Relaxed structures from a DFT study of interstitial Fe in Ga2O3 (C2/m)

They can include metastable forms and reference structures, such as a clean host or a free molecule. Learned potentials proposed many of the starting structures, and made any amorphous part.

A periodic cell (FeGa64O96, charge +2, atomic moments summing to 3.8 μB), relaxed in r2SCAN:
161
Lattice="0 -12.1589 0 10.8679 0 5.6456 -2.7772 -6.0795 11.2817" pbc="T T T"
O -0.31 -10.638 1.39
O -0.32 -7.611 1.407
O -0.305 -4.559 1.393
O -0.318 -1.508 1.406
Ga 0.688 -12.161 1.634
Ga 0.689 -9.116 1.633
Ga 0.686 -6.083 1.667
Ga 0.687 -3.036 1.666
O 3.721 -10.638 2.003
O 3.568 -7.631 2.202
O 3.541 -4.56 2.22
O 3.56 -1.488 2.201
O 1.181 -6.105 3.438
O 1.18 -3.014 3.437
O 1.159 -12.05 3.463
Fe 2.73 -10.639 3.469
O 1.162 -9.223 3.462
Ga 4.054 -7.647 3.972
Ga 4.052 -4.563 3.979
Ga 4.052 -1.481 3.968
O 5.111 -12.154 4.248
O 5.101 -9.14 4.259
O 5.027 -6.102 4.258
O 5.027 -3.023 4.255
Ga 7.034 -12.22 4.503
Ga 7.025 -9.063 4.513
Ga 0.812 -13.675 4.601
Ga 0.813 -7.602 4.605
Ga 6.934 -6.067 4.612
Ga 0.835 -4.558 4.583
Ga 6.934 -3.054 4.612
Ga 0.457 -10.633 4.759
Ga 4.69 -10.655 5.236
O 2.705 -13.601 5.287
O 8.84 -12.139 5.285
O 8.839 -9.135 5.287
O 2.708 -7.667 5.291
O 8.829 -6.076 5.309
O 2.709 -4.555 5.275
O 8.829 -3.041 5.311
O 2.789 -10.635 5.421
O 0.6 -12.122 6.012
O 6.652 -10.633 5.963
O 0.602 -9.141 6.01
O 6.778 -7.591 5.976
O 0.66 -6.097 5.986
O 6.763 -4.557 6.005
O 0.66 -3.01 5.986
O 6.781 -1.524 5.973
Ga 8.686 -10.638 6.647
Ga 8.644 -7.584 6.689
Ga 2.545 -6.075 6.668
Ga 8.65 -4.559 6.709
Ga 2.547 -3.026 6.665
Ga 8.645 -1.533 6.69
Ga 2.484 -12.146 6.756
Ga 2.495 -9.112 6.756
O -1.682 -13.692 7.007
O 4.528 -12.014 6.957
O -1.681 -10.633 6.978
O 4.522 -9.231 6.973
O -1.683 -7.577 7.008
O 4.446 -6.093 7.005
O -1.678 -4.554 7.007
O 4.448 -2.999 7.001
Ga -0.674 -15.2 7.301
Ga 5.456 -13.638 7.289
Ga 5.453 -7.612 7.291
Ga -0.677 -6.067 7.3
Ga 5.421 -4.546 7.298
Ga -0.743 -12.165 7.354
Ga -0.739 -9.102 7.353
Ga 5.673 -10.617 7.577
O 2.198 -13.665 7.847
O 8.196 -12.137 7.801
O 8.192 -9.139 7.801
O 2.195 -7.595 7.849
O 2.188 -4.55 7.808
O 2.144 -10.629 7.894
O 8.294 -6.082 7.865
O 8.294 -3.034 7.865
O -0.212 -15.181 9.073
O 5.901 -13.635 9.072
O -0.213 -12.15 9.096
O -0.213 -9.119 9.096
O 5.904 -7.628 9.074
O -0.212 -6.088 9.071
O 5.916 -4.553 9.06
O 6.045 -10.632 9.284
Ga 2.667 -13.672 9.627
Ga 8.647 -12.199 9.584
Ga 8.646 -9.075 9.583
Ga 2.666 -7.592 9.628
Ga 8.799 -6.079 9.632
Ga 2.682 -4.553 9.571
Ga 8.799 -3.038 9.631
Ga 2.627 -10.632 9.669
O 9.588 -10.636 9.837
O 3.665 -15.188 9.881
O 9.773 -13.638 9.875
O 3.659 -12.14 9.881
O 3.658 -9.124 9.885
O 9.773 -7.636 9.874
O 3.665 -6.077 9.883
O 9.799 -4.558 9.913
Ga -0.55 -16.715 10.218
Ga 5.57 -15.198 10.222
Ga -0.583 -13.674 10.241
Ga -0.583 -7.594 10.239
Ga 5.571 -6.067 10.223
Ga 5.531 -12.183 10.343
Ga -0.585 -10.635 10.261
Ga 5.531 -9.082 10.344
O 1.335 -16.717 10.838
O 7.449 -15.188 10.922
O 1.32 -13.663 10.917
O 1.319 -7.61 10.918
O 7.45 -6.079 10.924
O 7.427 -12.184 10.977
O 1.293 -10.637 10.955
O 7.427 -9.085 10.977
O -0.738 -15.195 11.632
O 5.386 -13.686 11.642
O -0.752 -12.169 11.649
O -0.753 -9.107 11.647
O 5.386 -7.584 11.643
O -0.741 -6.078 11.63
O 5.394 -4.556 11.625
O 5.369 -10.636 11.702
Ga 1.207 -15.168 12.238
Ga 1.206 -6.107 12.24
Ga 7.276 -13.686 12.349
Ga 7.277 -7.584 12.349
Ga 7.273 -4.554 12.319
Ga 1.124 -12.158 12.353
Ga 7.263 -10.635 12.363
Ga 1.123 -9.119 12.353
O 3.093 -15.183 12.627
O 3.037 -12.156 12.647
O 3.036 -9.123 12.649
O 3.092 -6.095 12.63
Ga 4.051 -16.718 12.939
Ga 4.05 -13.661 12.937
Ga 4.049 -7.619 12.935
Ga 4.019 -10.64 12.983
O 6.912 -15.203 13.49
O 6.934 -12.161 13.506
O 6.931 -9.109 13.507
O 6.914 -6.067 13.489
O 4.578 -16.719 14.71
O 4.57 -13.63 14.694
O 4.519 -10.64 14.74
O 4.579 -7.654 14.69
Ga 7.413 -15.2 15.251
Ga 7.379 -12.153 15.281
Ga 7.379 -9.117 15.281
Ga 7.416 -6.069 15.25
O 8.402 -16.714 15.566
O 8.379 -13.673 15.569
O 8.385 -10.635 15.558
O 8.379 -7.598 15.569

A periodic cell (FeGa64O96, charge +4, atomic moments summing to 1.9 μB), relaxed in r2SCAN:
161
Lattice="0 -12.1589 0 10.8679 0 5.6456 -2.7772 -6.0795 11.2817" pbc="T T T"
O -0.281 -10.636 1.297
O -0.292 -7.585 1.345
O -0.289 -1.528 1.342
O -0.296 -4.556 1.37
Ga 0.644 -12.166 1.727
Ga 0.645 -9.106 1.727
Ga 0.704 -6.069 1.663
Ga 0.708 -3.043 1.663
O 3.498 -10.635 2.221
O 3.564 -7.578 2.226
O 3.573 -4.556 2.194
O 3.565 -1.536 2.225
O 1.159 -6.089 3.437
O 1.157 -3.032 3.44
O 1.178 -12.152 3.465
O 1.178 -9.127 3.465
Ga 4 -10.636 4.004
Ga 4.038 -7.582 4.005
Ga 4.074 -4.556 3.956
Ga 4.039 -1.53 4.004
O 5.003 -12.154 4.254
O 5.003 -9.117 4.253
O 5.056 -6.079 4.261
O 5.055 -3.033 4.261
Ga 0.818 -13.673 4.606
Ga 0.81 -10.64 4.643
Ga 0.82 -7.607 4.604
Ga 6.965 -6.077 4.551
Ga 0.842 -4.561 4.581
Ga 6.964 -3.033 4.551
Ga 6.872 -12.182 4.673
Ga 6.871 -9.089 4.673
O 2.73 -4.561 5.244
O 2.704 -13.671 5.303
O 8.799 -12.167 5.296
O 2.678 -10.641 5.324
O 8.799 -9.107 5.3
O 2.704 -7.611 5.303
O 8.849 -6.096 5.256
O 8.849 -3.013 5.255
O 0.63 -12.186 6.031
O 6.749 -10.637 6.045
O 0.631 -9.102 6.03
O 6.775 -7.587 5.984
O 0.679 -6.091 5.987
O 6.802 -4.557 5.961
O 0.679 -3.033 5.992
O 6.775 -1.528 5.984
Ga 2.607 -6.109 6.616
Ga 8.67 -4.558 6.643
Ga 2.606 -3.018 6.616
Ga 2.515 -12.166 6.736
Ga 8.638 -10.637 6.705
Ga 2.514 -9.121 6.735
Ga 8.661 -7.591 6.682
Ga 8.663 -1.526 6.681
O 4.423 -12.165 7.024
O -1.711 -10.645 7.03
O 4.423 -9.12 7.024
O 4.476 -6.081 7.033
O 4.476 -3.045 7.032
O -1.726 -13.735 7.091
O -1.722 -7.555 7.086
O -1.542 -4.566 7.13
Ga -0.598 -15.155 7.307
Ga 5.439 -13.668 7.281
Ga -0.722 -12.171 7.312
Ga 5.405 -10.643 7.332
Ga -0.721 -9.12 7.311
Ga 5.44 -7.617 7.281
Ga -0.596 -6.137 7.303
Ga 5.48 -4.563 7.281
O 2.257 -4.564 7.708
O 8.326 -12.167 7.847
O 8.324 -9.11 7.849
O 8.303 -6.071 7.821
O 8.303 -3.046 7.821
O 2.193 -13.743 7.883
O 2.158 -10.643 7.879
O 2.189 -7.544 7.884
O -0.073 -15.37 9.126
O 5.918 -13.661 9.059
O -0.213 -12.193 9.079
O 5.906 -10.642 9.093
O -0.212 -9.088 9.078
O 5.918 -7.624 9.058
O -0.073 -5.921 9.122
O 5.987 -4.564 9.061
Ga 1.345 -4.569 9.187
Ga 8.773 -12.156 9.623
Ga 2.67 -10.645 9.635
Ga 8.777 -9.13 9.624
Ga 8.836 -6.093 9.559
Ga 8.836 -3.033 9.559
Ga 2.677 -13.759 9.656
Ga 2.678 -7.529 9.656
O 9.77 -13.671 9.944
O 3.638 -12.201 9.922
O 9.778 -10.643 9.916
O 3.638 -9.088 9.918
O 9.773 -7.613 9.942
O 3.629 -15.355 10.01
O 3.629 -5.933 10.009
O 9.764 -4.563 9.985
Ga 5.596 -15.175 10.13
Ga 5.59 -6.109 10.129
Ga 5.54 -12.149 10.239
Ga -0.548 -10.639 10.227
Ga 5.539 -9.134 10.239
Ga -0.554 -13.647 10.293
Ga -0.55 -7.626 10.284
Ga -0.957 -16.713 10.472
O 7.478 -15.227 10.916
O 1.311 -13.736 10.949
O 7.435 -12.174 10.932
O 1.321 -10.639 10.927
O 7.436 -9.114 10.931
O 1.31 -7.541 10.948
O 7.479 -6.066 10.917
O 1.495 -16.719 11.016
Fe 3.355 -4.56 11.278
O 5.216 -4.56 11.545
O -0.776 -15.214 11.649
O 5.393 -13.733 11.617
O -0.733 -12.167 11.636
O 5.381 -10.639 11.641
O -0.731 -9.103 11.635
O 5.393 -7.547 11.617
O -0.775 -6.051 11.65
Ga 7.646 -4.566 12.099
Ga 7.25 -13.65 12.282
Ga 1.163 -12.145 12.329
Ga 7.25 -10.64 12.341
Ga 1.163 -9.128 12.329
Ga 7.254 -7.633 12.274
Ga 1.121 -15.17 12.435
Ga 1.113 -6.102 12.434
O 3.084 -15.349 12.558
O 3.065 -12.191 12.648
O 3.064 -9.077 12.645
O 3.084 -5.92 12.557
Ga 4.027 -13.748 12.911
Ga 4.032 -10.633 12.933
Ga 4.027 -7.521 12.911
Ga 5.335 -16.712 13.375
O 6.764 -15.36 13.441
O 6.765 -5.909 13.438
O 6.913 -12.19 13.49
O 6.914 -9.086 13.489
O 4.513 -13.734 14.684
O 4.543 -10.635 14.688
O 4.509 -7.536 14.685
O 4.448 -16.714 14.867
Ga 7.29 -15.142 15.258
Ga 7.424 -12.158 15.256
Ga 7.425 -9.108 15.256
Ga 7.293 -6.124 15.256
O 8.237 -16.713 15.431
O 8.421 -13.726 15.48
O 8.414 -10.634 15.539
O 8.425 -7.541 15.476

A periodic cell (FeGa64O96, charge +1, atomic moments summing to 2.9 μB), relaxed in r2SCAN:
161
Lattice="0 -12.1589 0 10.8679 0 5.6456 -2.7772 -6.0795 11.2817" pbc="T T T"
O -0.312 -7.582 1.372
O -0.297 -4.559 1.382
O -0.314 -1.536 1.371
Ga 0.631 -12.162 1.586
Ga 0.632 -9.116 1.59
Ga 0.702 -6.073 1.668
Ga 0.701 -3.044 1.667
O 3.944 -10.636 2.14
O 3.575 -7.631 2.193
O 3.549 -4.558 2.213
O 3.571 -1.484 2.192
Fe 2.269 -10.653 2.853
O 1.18 -6.095 3.438
O 1.178 -3.025 3.438
O 1.04 -12.106 3.451
O 1.048 -9.175 3.451
Ga 4.031 -7.598 3.972
Ga 4.04 -4.559 3.981
Ga 4.03 -1.52 3.97
Ga 4.189 -10.639 4.186
O 5.083 -12.204 4.307
O 5.083 -9.073 4.309
O 5.029 -6.082 4.261
O 5.029 -3.035 4.26
Ga 0.793 -13.694 4.617
Ga 6.984 -12.176 4.591
Ga 6.984 -9.099 4.593
Ga 0.794 -7.586 4.616
Ga 6.94 -6.071 4.6
Ga 0.82 -4.56 4.589
Ga 6.941 -3.044 4.6
Ga 0.597 -10.637 4.835
O 2.68 -13.645 5.268
O 8.836 -12.163 5.287
O 8.836 -9.114 5.287
O 2.681 -7.63 5.27
O 8.829 -6.072 5.299
O 2.699 -4.557 5.28
O 8.829 -3.045 5.301
O 2.664 -10.636 5.357
O 0.601 -12.169 6.039
O 6.759 -10.638 5.994
O 0.601 -9.102 6.038
O 6.778 -7.588 5.995
O 0.643 -6.08 5.989
O 6.768 -4.558 5.994
O 0.644 -3.035 5.99
O 6.777 -1.528 5.996
Ga 2.527 -12.154 6.719
Ga 8.615 -10.639 6.686
Ga 2.529 -9.12 6.72
Ga 8.646 -7.584 6.691
Ga 2.532 -6.078 6.675
Ga 8.656 -4.559 6.696
Ga 2.533 -3.036 6.674
Ga 8.643 -1.534 6.692
O -1.694 -13.686 7.022
O 4.441 -12.144 7.024
O -1.69 -10.636 7.01
O 10.505 -10.638 6.975
O 4.442 -9.125 7.025
O -1.695 -7.584 7.024
O 4.436 -6.08 7.004
O -1.685 -4.554 7.017
O 4.437 -3.03 7.003
Ga -0.687 -15.197 7.303
Ga 5.442 -13.671 7.302
Ga 5.454 -10.634 7.337
Ga 5.443 -7.596 7.302
Ga -0.689 -6.07 7.301
Ga 5.433 -4.554 7.299
Ga -0.737 -12.165 7.36
Ga -0.736 -9.105 7.361
O 2.165 -13.679 7.836
O 8.277 -12.168 7.841
O 8.277 -9.108 7.84
O 2.164 -7.595 7.836
O 2.165 -4.556 7.819
O 2.145 -10.637 7.878
O 8.298 -6.074 7.856
O 8.296 -3.045 7.856
O -0.205 -15.19 9.073
O 5.921 -13.672 9.075
O -0.215 -12.153 9.104
O 5.938 -10.637 9.099
O -0.213 -9.121 9.104
O 5.92 -7.602 9.076
O -0.206 -6.084 9.072
O 5.917 -4.558 9.068
Ga 2.67 -13.674 9.599
Ga 8.726 -12.182 9.614
Ga 2.642 -10.639 9.645
Ga 8.725 -9.096 9.613
Ga 2.67 -7.604 9.598
Ga 8.777 -6.075 9.625
Ga 2.678 -4.558 9.574
Ga 8.776 -3.048 9.625
O 3.66 -15.194 9.876
O 9.766 -13.675 9.907
O 3.65 -12.153 9.906
O 9.679 -10.639 9.915
O 3.65 -9.123 9.907
O 9.767 -7.605 9.907
O 3.658 -6.081 9.878
O 9.785 -4.561 9.91
Ga -0.557 -16.717 10.215
Ga 5.566 -15.198 10.234
Ga -0.577 -13.677 10.238
Ga 5.555 -12.159 10.247
Ga 5.554 -9.115 10.247
Ga -0.578 -7.597 10.237
Ga 5.565 -6.076 10.234
Ga -0.577 -10.638 10.265
O 1.342 -16.718 10.882
O 7.449 -15.195 10.933
O 1.329 -13.665 10.907
O 7.432 -12.159 10.946
O 7.431 -9.117 10.947
O 1.329 -7.612 10.907
O 7.449 -6.079 10.932
O 1.309 -10.639 10.951
O -0.719 -15.203 11.637
O 5.4 -13.671 11.631
O -0.739 -12.168 11.649
O 5.379 -10.637 11.644
O -0.738 -9.108 11.649
O 5.399 -7.603 11.63
O -0.72 -6.073 11.632
O 5.398 -4.558 11.623
Ga 1.246 -15.148 12.23
Ga 1.248 -6.127 12.225
Ga 7.27 -13.678 12.333
Ga 1.145 -12.154 12.341
Ga 7.263 -10.637 12.336
Ga 1.146 -9.121 12.341
Ga 7.269 -7.592 12.333
Ga 7.27 -4.556 12.325
O 3.125 -15.17 12.604
O 3.125 -6.105 12.609
O 3.052 -12.158 12.664
O 3.052 -9.117 12.665
Ga 4.066 -16.716 12.935
Ga 4.089 -13.653 12.953
Ga 4.048 -10.637 12.951
Ga 4.091 -7.623 12.952
O 6.905 -15.199 13.489
O 6.927 -12.157 13.497
O 6.921 -9.116 13.495
O 6.906 -6.072 13.489
O 4.51 -16.716 14.717
O 4.554 -13.66 14.723
O 4.525 -10.637 14.723
O 4.557 -7.616 14.722
Ga 7.393 -15.202 15.255
Ga 7.383 -12.158 15.274
Ga 7.38 -9.121 15.273
Ga 7.393 -6.078 15.255
O 8.398 -16.719 15.549
O 8.385 -13.681 15.561
O 8.388 -10.638 15.558
O 8.384 -7.599 15.56

A periodic cell (FeGa64O96, charge +3, atomic moments summing to 4.8 μB), relaxed in r2SCAN:
161
Lattice="0 -12.1589 0 10.8679 0 5.6456 -2.7772 -6.0795 11.2817" pbc="T T T"
O -0.336 -10.63 1.398
O -0.336 -7.585 1.427
O -0.305 -4.551 1.41
O -0.336 -1.516 1.424
Ga 0.644 -12.164 1.586
Ga 0.643 -9.096 1.587
Ga 0.689 -6.067 1.686
Ga 0.688 -3.032 1.685
O 3.644 -10.633 2.124
O 3.553 -7.633 2.222
O 3.53 -4.554 2.232
O 3.551 -1.474 2.22
O 1.165 -12.017 3.435
O 1.165 -9.243 3.437
Fe 2.495 -10.631 3.462
O 1.182 -6.101 3.458
O 1.181 -3.001 3.457
Ga 4.063 -7.634 3.985
Ga 4.044 -4.556 3.991
Ga 4.063 -1.48 3.983
O 5.127 -12.156 4.241
O 5.116 -9.125 4.251
O 5.025 -6.09 4.267
O 5.027 -3.022 4.265
Ga 7.048 -12.225 4.497
Ga 7.037 -9.046 4.506
Ga 0.8 -13.692 4.639
Ga 0.801 -7.564 4.644
Ga 6.934 -6.056 4.616
Ga 0.837 -4.551 4.598
Ga 6.935 -3.052 4.617
Ga 0.324 -10.623 4.878
Ga 4.738 -10.648 5.214
O 2.696 -13.579 5.288
O 8.842 -12.136 5.292
O 2.837 -10.631 5.332
O 8.84 -9.125 5.293
O 2.697 -7.678 5.291
O 8.83 -6.066 5.321
O 2.704 -4.549 5.299
O 8.831 -3.038 5.322
O 0.599 -12.125 6.017
O 6.648 -10.627 5.972
O 0.601 -9.126 6.018
O 6.775 -7.577 5.976
O 0.663 -6.089 6.01
O 6.763 -4.551 6.012
O 0.664 -3.006 6.009
O 6.777 -1.524 5.974
Ga 8.66 -10.63 6.645
Ga 8.629 -7.566 6.692
Ga 2.547 -6.06 6.701
Ga 8.647 -4.553 6.721
Ga 2.547 -3.032 6.699
Ga 8.629 -1.538 6.693
Ga 2.514 -12.16 6.753
Ga 2.525 -9.09 6.756
O 4.526 -12.015 6.949
O -1.649 -10.628 6.943
O -1.678 -13.693 7.019
O 4.524 -9.224 6.963
O -1.677 -7.564 7.019
O 4.444 -6.09 7.014
O -1.675 -4.547 7.027
O 4.445 -2.995 7.009
Ga -0.672 -15.199 7.328
Ga 5.459 -13.638 7.296
Ga 5.46 -7.604 7.3
Ga -0.675 -6.056 7.326
Ga 5.422 -4.542 7.306
Ga -0.749 -12.17 7.383
Ga -0.748 -9.087 7.385
Ga 5.661 -10.616 7.586
O 8.18 -12.138 7.797
O 8.175 -9.124 7.798
O 2.18 -4.545 7.847
O 2.194 -13.658 7.857
O 2.16 -10.625 7.851
O 2.192 -7.591 7.859
O 8.288 -6.074 7.878
O 8.289 -3.03 7.879
O -0.197 -15.18 9.097
O 5.9 -13.623 9.08
O -0.2 -12.143 9.114
O -0.199 -9.115 9.114
O 5.9 -7.628 9.084
O -0.197 -6.078 9.095
O 5.909 -4.547 9.071
O 6.042 -10.628 9.292
Ga 2.661 -13.664 9.642
Ga 8.608 -12.209 9.579
Ga 8.606 -9.053 9.58
Ga 2.661 -7.584 9.642
Ga 8.801 -6.072 9.641
Ga 2.676 -4.544 9.616
Ga 8.802 -3.033 9.642
Ga 2.605 -10.626 9.653
O 9.549 -10.63 9.793
O 3.66 -15.178 9.903
O 9.776 -13.621 9.879
O 3.649 -12.126 9.874
O 3.647 -9.124 9.877
O 9.776 -7.641 9.879
O 3.658 -6.071 9.908
O 9.804 -4.552 9.93
Ga -0.55 -16.71 10.235
Ga 5.571 -15.19 10.226
Ga 5.57 -6.064 10.229
Ga -0.575 -13.669 10.257
Ga -0.585 -10.629 10.289
Ga -0.574 -7.59 10.255
Ga 5.517 -12.176 10.357
Ga 5.517 -9.079 10.358
O 1.334 -16.71 10.913
O 7.452 -15.18 10.931
O 1.318 -13.663 10.939
O 1.318 -7.596 10.938
O 7.452 -6.076 10.932
O 7.421 -12.182 10.992
O 1.291 -10.631 10.961
O 7.42 -9.075 10.993
O 5.397 -4.549 11.631
O -0.737 -15.2 11.655
O 5.378 -13.681 11.65
O -0.752 -12.167 11.667
O 5.367 -10.63 11.714
O -0.753 -9.095 11.666
O 5.378 -7.578 11.652
O -0.737 -6.059 11.653
Ga 1.201 -15.162 12.271
Ga 1.204 -6.102 12.271
Ga 7.277 -4.548 12.323
Ga 7.274 -13.68 12.358
Ga 1.121 -12.155 12.37
Ga 7.265 -10.629 12.373
Ga 1.122 -9.113 12.369
Ga 7.274 -7.577 12.36
O 3.076 -15.191 12.662
O 3.03 -12.153 12.654
O 3.03 -9.115 12.657
O 3.078 -6.074 12.665
Ga 4.041 -13.659 12.943
Ga 4.04 -7.608 12.943
Ga 4.073 -16.711 12.954
Ga 4.013 -10.634 12.992
O 6.914 -15.197 13.496
O 6.96 -12.153 13.519
O 6.961 -9.106 13.519
O 6.915 -6.059 13.497
O 4.594 -16.712 14.722
O 4.581 -13.614 14.693
O 4.521 -10.634 14.745
O 4.59 -7.658 14.691
Ga 7.413 -15.193 15.255
Ga 7.386 -12.148 15.301
Ga 7.385 -9.108 15.301
Ga 7.416 -6.061 15.254
O 8.403 -16.706 15.586
O 8.387 -13.672 15.591
O 8.395 -10.628 15.565
O 8.387 -7.585 15.59

A periodic cell (FeGa64O96, charge +5, atomic moments summing to 2.9 μB), relaxed in r2SCAN:
161
Lattice="0 -12.1589 0 10.8679 0 5.6456 -2.7772 -6.0795 11.2817" pbc="T T T"
O -0.286 -10.635 1.288
O -0.296 -7.581 1.341
O -0.294 -1.531 1.339
O -0.298 -4.555 1.371
Ga 0.627 -12.166 1.734
Ga 0.626 -9.104 1.733
Ga 0.704 -6.067 1.665
Ga 0.707 -3.043 1.665
O 3.509 -10.632 2.21
O 3.567 -7.569 2.233
O 3.574 -4.554 2.2
O 3.57 -1.538 2.231
O 1.158 -6.089 3.439
O 1.155 -3.03 3.441
O 1.182 -12.15 3.463
O 1.182 -9.129 3.462
Ga 3.997 -10.635 4.007
Ga 4.039 -7.579 4.014
Ga 4.078 -4.555 3.961
Ga 4.041 -1.531 4.013
O 5.001 -12.152 4.244
O 5.002 -9.117 4.242
O 5.058 -6.079 4.266
O 5.058 -3.032 4.265
Ga 0.821 -13.671 4.607
Ga 0.809 -10.639 4.645
Ga 0.823 -7.609 4.605
Ga 6.966 -6.075 4.552
Ga 0.846 -4.561 4.581
Ga 6.965 -3.033 4.552
Ga 6.867 -12.178 4.675
Ga 6.867 -9.091 4.673
O 2.733 -4.561 5.249
O 2.705 -13.671 5.307
O 8.791 -12.165 5.293
O 2.676 -10.641 5.323
O 8.791 -9.108 5.296
O 2.705 -7.61 5.308
O 8.846 -6.096 5.256
O 8.846 -3.011 5.254
O 0.632 -12.186 6.033
O 6.745 -10.637 6.04
O 0.632 -9.1 6.032
O 6.773 -7.587 5.979
O 0.686 -6.088 5.992
O 6.802 -4.556 5.964
O 0.686 -3.033 5.995
O 6.772 -1.527 5.98
Ga 2.609 -6.106 6.615
Ga 8.669 -4.558 6.642
Ga 2.609 -3.019 6.614
Ga 2.513 -12.164 6.735
Ga 8.632 -10.637 6.706
Ga 2.512 -9.122 6.734
Ga 8.656 -7.589 6.682
Ga 8.657 -1.526 6.681
O 4.42 -12.165 7.022
O -1.715 -10.643 7.031
O 4.419 -9.119 7.021
O 4.476 -6.08 7.045
O 4.476 -3.046 7.043
O -1.726 -13.731 7.091
O -1.722 -7.556 7.087
O -1.524 -4.564 7.141
Ga -0.594 -15.145 7.303
Ga 5.437 -13.666 7.274
Ga -0.721 -12.166 7.313
Ga 5.4 -10.642 7.327
Ga -0.72 -9.122 7.313
Ga 5.439 -7.618 7.272
Ga -0.592 -6.144 7.301
Ga 5.481 -4.563 7.279
O 2.278 -4.562 7.724
O 8.324 -12.167 7.846
O 8.322 -9.108 7.848
O 8.296 -6.069 7.825
O 8.297 -3.047 7.824
O 2.193 -13.749 7.89
O 2.159 -10.643 7.88
O 2.187 -7.536 7.889
O -0.085 -15.365 9.132
O 5.91 -13.658 9.055
O -0.207 -12.194 9.08
O 5.904 -10.643 9.087
O -0.206 -9.085 9.079
O 5.912 -7.629 9.053
O -0.084 -5.916 9.129
O 5.971 -4.565 9.075
Ga 1.303 -4.561 9.16
Ga 8.772 -12.154 9.623
Ga 2.669 -10.644 9.635
Ga 8.775 -9.13 9.623
Ga 8.851 -6.093 9.555
Ga 8.852 -3.031 9.554
Ga 2.668 -13.748 9.657
Ga 2.669 -7.537 9.656
O 9.773 -13.667 9.949
O 3.636 -12.202 9.927
O 9.777 -10.642 9.916
O 3.636 -9.084 9.922
O 9.775 -7.616 9.946
O 3.628 -15.372 10.019
O 3.628 -5.912 10.019
O 9.766 -4.562 9.996
Ga 5.624 -15.164 10.126
Ga 5.62 -6.125 10.124
Ga 5.539 -12.144 10.234
Ga -0.547 -10.638 10.227
Ga 5.539 -9.141 10.234
Ga -0.56 -13.642 10.293
Ga -0.555 -7.63 10.285
Ga -0.988 -16.714 10.474
O 7.481 -15.232 10.913
O 7.429 -12.178 10.931
O 1.322 -10.638 10.929
O 7.43 -9.109 10.93
O 7.482 -6.059 10.915
O 1.529 -16.719 10.999
O 1.313 -13.75 10.957
O 1.312 -7.523 10.955
Fe 3.351 -4.559 11.281
O 5.389 -13.752 11.612
O -0.729 -12.169 11.639
O 5.379 -10.639 11.639
O -0.728 -9.098 11.638
O 5.388 -7.53 11.611
O 5.176 -4.559 11.565
O -0.781 -15.218 11.653
O -0.78 -6.045 11.655
Ga 7.679 -4.564 12.098
Ga 7.254 -13.645 12.283
Ga 1.162 -12.136 12.334
Ga 7.248 -10.639 12.342
Ga 1.162 -9.133 12.335
Ga 7.259 -7.636 12.276
Ga 1.083 -15.152 12.443
Ga 1.08 -6.112 12.44
O 3.077 -15.366 12.548
O 3.078 -5.903 12.55
O 3.064 -12.193 12.646
O 3.064 -9.075 12.641
Ga 4.033 -13.74 12.912
Ga 4.032 -10.633 12.933
Ga 4.033 -7.529 12.912
Ga 5.384 -16.717 13.405
O 6.778 -15.362 13.438
O 6.779 -5.912 13.435
O 6.906 -12.191 13.489
O 6.907 -9.084 13.489
O 4.513 -13.741 14.679
O 4.542 -10.634 14.688
O 4.508 -7.527 14.679
O 4.425 -16.714 14.85
Ga 7.288 -15.133 15.264
Ga 7.421 -12.155 15.256
Ga 7.422 -9.111 15.256
Ga 7.29 -6.134 15.263
O 8.22 -16.714 15.423
O 8.421 -13.722 15.481
O 8.416 -10.634 15.537
O 8.425 -7.545 15.477

A periodic cell (FeGa32O48, charge +2, atomic moments summing to 3.8 μB), relaxed in r2SCAN:
81
Lattice="7.5168 1.5199 -5.6385 -6.1282 7.5993 -0.0024 4.7396 7.5993 5.6432" pbc="T T T"
O 3.41 6.081 -5.313
Ga 5.337 6.03 -4.76
Ga 5.32 3.063 -4.586
O 7.223 3.068 -4.259
O 1.063 7.606 -4.267
Ga 8.23 4.579 -3.957
Ga 2.044 6.073 -4.048
Ga 2.053 9.129 -4.022
O 5.085 7.595 -3.589
O 4.928 1.538 -3.471
O 4.993 4.621 -3.466
Ga 6.595 7.603 -2.443
O 2.563 6.151 -2.255
O 2.575 3.022 -2.225
O 8.548 7.595 -2.2
O 2.555 9.035 -2.211
O 2.591 12.134 -2.192
Fe 4.119 7.556 -2.009
Ga 5.457 4.596 -1.686
Ga -0.747 6.032 -1.738
Ga -0.767 9.172 -1.713
Ga 5.398 10.578 -1.674
O 0.297 4.553 -1.376
O 6.461 6.103 -1.367
O 0.143 7.602 -1.354
O 6.458 9.098 -1.371
O 0.298 10.642 -1.413
O 6.379 12.125 -1.397
Ga 2.162 1.507 -1.073
Ga 2.233 4.535 -1.12
Ga 2.193 10.624 -1.041
Ga 8.359 5.995 -0.942
Ga 1.93 7.641 -0.91
Ga 8.353 9.201 -0.93
O 4.108 4.561 -0.39
O -2.05 6.061 -0.416
O -2.059 9.133 -0.379
O 4.062 10.591 -0.362
O 4.088 13.669 -0.371
O 10.215 9.119 -0.345
O 4.003 7.623 -0.2
O 2.078 6.043 0.201
O 2.013 3.042 0.337
O -4.109 7.579 0.332
O 8.167 7.598 0.35
O 1.923 9.119 0.374
O 8.16 10.678 0.38
O 2.024 12.115 0.362
Ga -2.191 7.638 0.877
Ga 3.996 6.077 1.005
Ga -2.25 10.639 1.039
Ga 3.924 12.12 1.029
Ga 3.912 15.198 1.035
Ga 3.879 9.083 1.079
O 5.847 6.051 1.389
O 5.797 9.106 1.395
O -0.349 10.627 1.383
O 5.812 12.142 1.382
O -0.259 4.655 1.496
O -0.261 7.473 1.489
Ga 1.005 6.052 1.59
Ga 6.811 7.595 1.636
Ga 0.627 9.108 1.729
Ga 6.799 10.617 1.658
Ga 0.694 12.121 1.672
O 3.457 4.587 2.166
O 3.428 7.53 2.23
O -2.544 9.056 2.167
O 3.535 10.616 2.193
O 3.543 13.655 2.151
O 1.172 12.138 3.433
O 1.169 15.194 3.416
O 1.18 9.13 3.467
Ga 4.05 10.617 3.949
Ga -2.119 12.126 3.93
Ga 4.012 7.567 3.966
O 5.013 9.086 4.248
O -1.122 13.644 4.244
Ga 0.776 13.673 4.544
Ga 0.77 10.648 4.587
O 2.719 10.632 5.264
